Relaxed structures: YAuSn

One point defect at a time was put into YAuSn: Sn vacancy; Au vacancy; Y-on-Au antisite. The perfect cell has 36 atoms. Its lattice was held, and the atoms relaxed.

A neutral Sn vacancy in YAuSn (P63mc), 36-atom cell, relaxed in r2SCAN (VASP):
{"group": "P31m", "cell": {"a": 8.089, "c": 14.965}, "sites": [["Au", "1a", 0, 0, 0.2134], ["Au", "1a", 0, 0, 0.7404], ["Au", "2b", "1/3", "2/3", 0.2134], ["Au", "2b", "1/3", "2/3", 0.7035], ["Au", "3c", 0, 0.6651, 0.9608], ["Au", "3c", 0, 0.6915, 0.4782], ["Sn", "1a", 0, 0, 0.0128], ["Sn", "2b", "1/3", "2/3", 0.0134], ["Sn", "2b", "1/3", "2/3", 0.5138], ["Sn", "3c", 0, 0.657, 0.7601], ["Sn", "3c", 0, 0.666, 0.2672], ["Y", "3c", 0, 0.2984, 0.6146], ["Y", "3c", 0, 0.33, 0.379], ["Y", "3c", 0, 0.3319, 0.8731], ["Y", "3c", 0, 0.3329, 0.1263]]}

A neutral Sn vacancy in YAuSn (P63mc), 36-atom cell, relaxed in PBEsol (VASP):
{"group": "P31m", "cell": {"a": 8.036, "c": 14.664}, "sites": [["Au", "1a", 0, 0, 0.2139], ["Au", "1a", 0, 0, 0.7415], ["Au", "2b", "1/3", "2/3", 0.2149], ["Au", "2b", "1/3", "2/3", 0.7055], ["Au", "3c", 0, 0.6645, 0.9623], ["Au", "3c", 0, 0.6888, 0.4758], ["Sn", "1a", 0, 0, 0.0115], ["Sn", "2b", "1/3", "2/3", 0.0135], ["Sn", "2b", "1/3", "2/3", 0.5131], ["Sn", "3c", 0, 0.6568, 0.7599], ["Sn", "3c", 0, 0.6672, 0.2664], ["Y", "3c", 0, 0.2999, 0.6157], ["Y", "3c", 0, 0.3312, 0.8735], ["Y", "3c", 0, 0.3329, 0.1259], ["Y", "3c", 0, 0.333, 0.3776]]}

A neutral Au vacancy in YAuSn (P63mc), 36-atom cell, relaxed in r2SCAN (VASP):
{"group": "P31m", "cell": {"a": 8.089, "c": 14.965}, "sites": [["Au", "1a", 0, 0, 0.4624], ["Au", "2b", "1/3", "2/3", 0.4616], ["Au", "2b", "1/3", "2/3", 0.9633], ["Au", "3c", 0, 0.3315, 0.2106], ["Au", "3c", 0, 0.3349, 0.7134], ["Sn", "1a", 0, 0, 0.2635], ["Sn", "1a", 0, 0, 0.7647], ["Sn", "2b", "1/3", "2/3", 0.2637], ["Sn", "2b", "1/3", "2/3", 0.7684], ["Sn", "3c", 0, 0.3241, 0.0118], ["Sn", "3c", 0, 0.334, 0.5149], ["Y", "3c", 0, 0.6622, 0.1246], ["Y", "3c", 0, 0.6673, 0.6278], ["Y", "3c", 0, 0.6674, 0.3763], ["Y", "3c", 0, 0.6826, 0.88]]}

A neutral Au vacancy in YAuSn (P63mc), 36-atom cell, relaxed in PBEsol (VASP):
{"group": "P31m", "cell": {"a": 8.036, "c": 14.664}, "sites": [["Au", "1a", 0, 0, 0.4637], ["Au", "2b", "1/3", "2/3", 0.463], ["Au", "2b", "1/3", "2/3", 0.9662], ["Au", "3c", 0, 0.3311, 0.2115], ["Au", "3c", 0, 0.3343, 0.7149], ["Sn", "1a", 0, 0, 0.2629], ["Sn", "1a", 0, 0, 0.7655], ["Sn", "2b", "1/3", "2/3", 0.263], ["Sn", "2b", "1/3", "2/3", 0.7677], ["Sn", "3c", 0, 0.3205, 0.0103], ["Sn", "3c", 0, 0.3338, 0.5145], ["Y", "3c", 0, 0.661, 0.1242], ["Y", "3c", 0, 0.667, 0.6272], ["Y", "3c", 0, 0.6673, 0.3758], ["Y", "3c", 0, 0.6793, 0.8787]]}

A neutral Y-on-Au antisite in YAuSn (P63mc), 36-atom cell, relaxed in r2SCAN (VASP):
{"group": "P31m", "cell": {"a": 8.089, "c": 14.965}, "sites": [["Au", "1a", 0, 0, 0.4654], ["Au", "2b", "1/3", "2/3", 0.4604], ["Au", "2b", "1/3", "2/3", 0.9539], ["Au", "3c", 0, 0.319, 0.2065], ["Au", "3c", 0, 0.3331, 0.712], ["Sn", "1a", 0, 0, 0.2669], ["Sn", "1a", 0, 0, 0.7613], ["Sn", "2b", "1/3", "2/3", 0.2615], ["Sn", "2b", "1/3", "2/3", 0.7625], ["Sn", "3c", 0, 0.3339, 0.5133], ["Sn", "3c", 0, 0.3435, 0.0025], ["Y", "1a", 0, 0, 0.0464], ["Y", "3c", 0, 0.6423, 0.1269], ["Y", "3c", 0, 0.6657, 0.627], ["Y", "3c", 0, 0.6662, 0.3769], ["Y", "3c", 0, 0.6835, 0.8781]]}

A neutral Y-on-Au antisite in YAuSn (P63mc), 36-atom cell, relaxed in PBEsol (VASP):
{"group": "P31m", "cell": {"a": 8.036, "c": 14.664}, "sites": [["Au", "1a", 0, 0, 0.4666], ["Au", "2b", "1/3", "2/3", 0.4618], ["Au", "2b", "1/3", "2/3", 0.9564], ["Au", "3c", 0, 0.3202, 0.2074], ["Au", "3c", 0, 0.333, 0.7138], ["Sn", "1a", 0, 0, 0.2673], ["Sn", "1a", 0, 0, 0.7608], ["Sn", "2b", "1/3", "2/3", 0.2605], ["Sn", "2b", "1/3", "2/3", 0.7619], ["Sn", "3c", 0, 0.3337, 0.5129], ["Sn", "3c", 0, 0.3431, 0.0015], ["Y", "1a", 0, 0, 0.0458], ["Y", "3c", 0, 0.6439, 0.1265], ["Y", "3c", 0, 0.6651, 0.3763], ["Y", "3c", 0, 0.6655, 0.6262], ["Y", "3c", 0, 0.6824, 0.8768]]}
